Relaxed structures: AlNbO4

Hydrostatic pressure was applied to AlNbO4. The atoms and the lattice relaxed at each pressure.

AlNbO4 (P-4m2), at 5 GPa, relaxed in PBEsol (Quantum ESPRESSO):
{"group": "P-4m2", "cell": {"a": 3.359, "c": 5.06}, "sites": [["Al", "1a", 0, 0, 0], ["Nb", "1c", 0.5, 0.5, 0.5], ["O", "2g", 0, 0.5, 0.3259], ["O", "2g", 0, 0.5, 0.8273]]}

AlNbO4 (P-4m2), at 10 GPa, relaxed in PBEsol (Quantum ESPRESSO):
{"group": "P-4m2", "cell": {"a": 3.341, "c": 5.003}, "sites": [["Al", "1a", 0, 0, 0], ["Nb", "1c", 0.5, 0.5, 0.5], ["O", "2g", 0, 0.5, 0.3223], ["O", "2g", 0, 0.5, 0.8256]]}

AlNbO4 (P-4m2), at 20 GPa, relaxed in PBEsol (Quantum ESPRESSO):
{"group": "P-4m2", "cell": {"a": 3.309, "c": 4.911}, "sites": [["Al", "1a", 0, 0, 0], ["Nb", "1c", 0.5, 0.5, 0.5], ["O", "2g", 0, 0.5, 0.3164], ["O", "2g", 0, 0.5, 0.8228]]}
